Relaxed structures: Al3B4N7

Hydrostatic pressure was applied to Al3B4N7. The atoms and the lattice relaxed at each pressure.

Al3B4N7 (R3m), relaxed in PBEsol (VASP):
{"group": "R3m", "cell": {"a": 2.803, "c": 48.384}, "sites": [["Al", "3a", 0, 0, 0.0016], ["Al", "3a", 0, 0, 0.1409], ["Al", "3a", 0, 0, 0.5713], ["B", "3a", 0, 0, 0.2877], ["B", "3a", 0, 0, 0.4271], ["B", "3a", 0, 0, 0.7178], ["B", "3a", 0, 0, 0.8574], ["N", "3a", 0, 0, 0.0405], ["N", "3a", 0, 0, 0.1798], ["N", "3a", 0, 0, 0.3191], ["N", "3a", 0, 0, 0.4585], ["N", "3a", 0, 0, 0.6101], ["N", "3a", 0, 0, 0.7495], ["N", "3a", 0, 0, 0.8888]]}

Al3B4N7 (R3m), at 2.5 GPa, relaxed in r2SCAN (VASP):
{"group": "R3m", "cell": {"a": 2.8, "c": 48.13}, "sites": [["Al", "3a", 0, 0, 0.0014], ["Al", "3a", 0, 0, 0.1409], ["Al", "3a", 0, 0, 0.5712], ["B", "3a", 0, 0, 0.2877], ["B", "3a", 0, 0, 0.4272], ["B", "3a", 0, 0, 0.7177], ["B", "3a", 0, 0, 0.8574], ["N", "3a", 0, 0, 0.0403], ["N", "3a", 0, 0, 0.1797], ["N", "3a", 0, 0, 0.3193], ["N", "3a", 0, 0, 0.4587], ["N", "3a", 0, 0, 0.61], ["N", "3a", 0, 0, 0.7495], ["N", "3a", 0, 0, 0.889]]}

Al3B4N7 (R3m), at 2.5 GPa, relaxed in PBEsol (VASP):
{"group": "R3m", "cell": {"a": 2.794, "c": 48.264}, "sites": [["Al", "3a", 0, 0, 0.4287], ["Al", "3a", 0, 0, 0.859], ["Al", "3a", 0, 0, 0.9984], ["B", "3a", 0, 0, 0.1427], ["B", "3a", 0, 0, 0.2822], ["B", "3a", 0, 0, 0.5729], ["B", "3a", 0, 0, 0.7123], ["N", "3a", 0, 0, 0.1112], ["N", "3a", 0, 0, 0.2505], ["N", "3a", 0, 0, 0.3898], ["N", "3a", 0, 0, 0.5415], ["N", "3a", 0, 0, 0.6809], ["N", "3a", 0, 0, 0.8202], ["N", "3a", 0, 0, 0.9595]]}

Al3B4N7 (R3m), at 5 GPa, relaxed in r2SCAN (VASP):
{"group": "R3m", "cell": {"a": 2.791, "c": 48.017}, "sites": [["Al", "3a", 0, 0, 0.4288], ["Al", "3a", 0, 0, 0.8591], ["Al", "3a", 0, 0, 0.9985], ["B", "3a", 0, 0, 0.1426], ["B", "3a", 0, 0, 0.2823], ["B", "3a", 0, 0, 0.5728], ["B", "3a", 0, 0, 0.7123], ["N", "3a", 0, 0, 0.111], ["N", "3a", 0, 0, 0.2505], ["N", "3a", 0, 0, 0.39], ["N", "3a", 0, 0, 0.5413], ["N", "3a", 0, 0, 0.6808], ["N", "3a", 0, 0, 0.8203], ["N", "3a", 0, 0, 0.9597]]}

Al3B4N7 (R3m), at 5 GPa, relaxed in PBEsol (VASP):
{"group": "R3m", "cell": {"a": 2.785, "c": 48.148}, "sites": [["Al", "3a", 0, 0, 0.4287], ["Al", "3a", 0, 0, 0.859], ["Al", "3a", 0, 0, 0.9983], ["B", "3a", 0, 0, 0.1427], ["B", "3a", 0, 0, 0.2822], ["B", "3a", 0, 0, 0.573], ["B", "3a", 0, 0, 0.7124], ["N", "3a", 0, 0, 0.1112], ["N", "3a", 0, 0, 0.2505], ["N", "3a", 0, 0, 0.3898], ["N", "3a", 0, 0, 0.5416], ["N", "3a", 0, 0, 0.6809], ["N", "3a", 0, 0, 0.8202], ["N", "3a", 0, 0, 0.9595]]}

Al3B4N7 (R3m), at 10 GPa, relaxed in r2SCAN (VASP):
{"group": "R3m", "cell": {"a": 2.775, "c": 47.804}, "sites": [["Al", "3a", 0, 0, 0.4287], ["Al", "3a", 0, 0, 0.859], ["Al", "3a", 0, 0, 0.9985], ["B", "3a", 0, 0, 0.1426], ["B", "3a", 0, 0, 0.2823], ["B", "3a", 0, 0, 0.5728], ["B", "3a", 0, 0, 0.7124], ["N", "3a", 0, 0, 0.111], ["N", "3a", 0, 0, 0.2505], ["N", "3a", 0, 0, 0.39], ["N", "3a", 0, 0, 0.5413], ["N", "3a", 0, 0, 0.6808], ["N", "3a", 0, 0, 0.8203], ["N", "3a", 0, 0, 0.9597]]}

Al3B4N7 (R3m), at 10 GPa, relaxed in PBEsol (VASP):
{"group": "R3m", "cell": {"a": 2.767, "c": 47.929}, "sites": [["Al", "3a", 0, 0, 0.0017], ["Al", "3a", 0, 0, 0.1411], ["Al", "3a", 0, 0, 0.5714], ["B", "3a", 0, 0, 0.2876], ["B", "3a", 0, 0, 0.427], ["B", "3a", 0, 0, 0.7177], ["B", "3a", 0, 0, 0.8573], ["N", "3a", 0, 0, 0.0405], ["N", "3a", 0, 0, 0.1798], ["N", "3a", 0, 0, 0.3191], ["N", "3a", 0, 0, 0.4584], ["N", "3a", 0, 0, 0.6102], ["N", "3a", 0, 0, 0.7495], ["N", "3a", 0, 0, 0.8887]]}
